Relaxed structures: H4MnO2Cl2

In H4MnO2Cl2, one Mn atom in 4 was replaced by Al or Cr. All runs used one cell of 36 atoms, in which the atoms and the lattice relaxed.

Al substituting for Mn in H4MnO2Cl2 (C2/m), 1 in 4, spin-polarized, not the ground state, relaxed in PBEsol:
{"group": "C2/m", "cell": {"a": 14.671, "b": 8.244, "c": 7.795, "beta": 110.06}, "sites": [["Al", "2a", 0, 0, 0], ["Cl", "4i", 0.0984, 0.5, 0.862], ["Cl", "4i", 0.1006, 0, 0.3136], ["Cl", "4i", 0.1355, 0, 0.9176], ["Cl", "4i", 0.1447, 0.5, 0.3827], ["H", "8j", 0.0358, 0.1774, 0.4425], ["H", "8j", 0.0403, 0.301, 0.9513], ["H", "8j", 0.2004, 0.184, 0.8004], ["H", "8j", 0.2192, 0.3214, 0.2949], ["Mn", "2d", 0, 0.5, 0.5], ["Mn", "4i", 0.22, 0.5, 0.712], ["O", "4g", 0, 0.2288, 0], ["O", "4h", 0, 0.248, 0.5], ["O", "8j", 0.2395, 0.2521, 0.748]]}

Cr substituting for Mn in H4MnO2Cl2 (C2/m), 1 in 4, spin-polarized, not the ground state, relaxed in PBEsol:
{"group": "C2/m", "cell": {"a": 15.044, "b": 8.429, "c": 7.566, "beta": 106.24}, "sites": [["Cl", "4i", 0.1016, 0.5, 0.8416], ["Cl", "4i", 0.1111, 0, 0.363], ["Cl", "4i", 0.1418, 0, 0.9173], ["Cl", "4i", 0.147, 0.5, 0.408], ["Cr", "2a", 0, 0, 0], ["H", "8j", 0.0396, 0.3072, 0.9481], ["H", "8j", 0.0423, 0.1839, 0.4559], ["H", "8j", 0.2064, 0.1859, 0.8025], ["H", "8j", 0.2142, 0.3186, 0.2992], ["Mn", "2d", 0, 0.5, 0.5], ["Mn", "4i", 0.2492, 0.5, 0.7429], ["O", "4g", 0, 0.2377, 0], ["O", "4h", 0, 0.2542, 0.5], ["O", "8j", 0.2483, 0.2532, 0.7549]]}
